Relaxed structures: SnGeSb2Te5

In SnGeSb2Te5, a fraction x of the Te atoms was replaced by Se. Every composition used one cell of 9 atoms with 5 of these sites, and the atoms and the lattice relaxed.

SnGeSb2Te3Se2 (Cm), relaxed in PBE (VASP):
{"group": "Cm", "cell": {"a": 13.71, "b": 6.028, "c": 9.647, "beta": 134.37}, "sites": [["Ge", "2a", 0.2342, 0.5, 0.6491], ["Sb", "2a", 0.1104, 0, 0.7984], ["Sb", "2a", 0.3872, 0.5, 0.1971], ["Se", "2a", 0.386, 0, 0.1767], ["Se", "2a", 0.4784, 0.5, 0.9712], ["Sn", "2a", 0.4992, 0, 0.0208], ["Te", "2a", 0.1014, 0.5, 0.7909], ["Te", "2a", 0.1982, 0, 0.594], ["Te", "2a", 0.3051, 0.5, 0.4019]]}

SnGeSb2Te2Se3 (Cm), relaxed in r2SCAN (VASP):
{"group": "Cm", "cell": {"a": 13.333, "b": 5.996, "c": 9.464, "beta": 134.72}, "sites": [["Ge", "2a", 0.2352, 0.5, 0.652], ["Sb", "2a", 0.113, 0, 0.8039], ["Sb", "2a", 0.3864, 0.5, 0.2124], ["Se", "2a", 0.3008, 0.5, 0.3879], ["Se", "2a", 0.3806, 0, 0.1746], ["Se", "2a", 0.4841, 0.5, 0.9791], ["Sn", "2a", 0.0144, 0.5, 0.035], ["Te", "2a", 0.0863, 0.5, 0.7668], ["Te", "2a", 0.1992, 0, 0.5883]]}

SnGeSb2Se5 (Cm), relaxed in r2SCAN (VASP):
{"group": "Cm", "cell": {"a": 13.17, "b": 5.787, "c": 9.347, "beta": 134.75}, "sites": [["Ge", "2a", 0.0781, 0, 0.7983], ["Sb", "2a", 0.1825, 0.5, 0.5739], ["Sb", "2a", 0.3184, 0, 0.411], ["Se", "2a", 0.0129, 0, 0.995], ["Se", "2a", 0.0898, 0.5, 0.7864], ["Se", "2a", 0.2065, 0, 0.6007], ["Se", "2a", 0.3144, 0.5, 0.4302], ["Se", "2a", 0.4154, 0, 0.2252], ["Sn", "2a", 0.4821, 0, 0.9794]]}
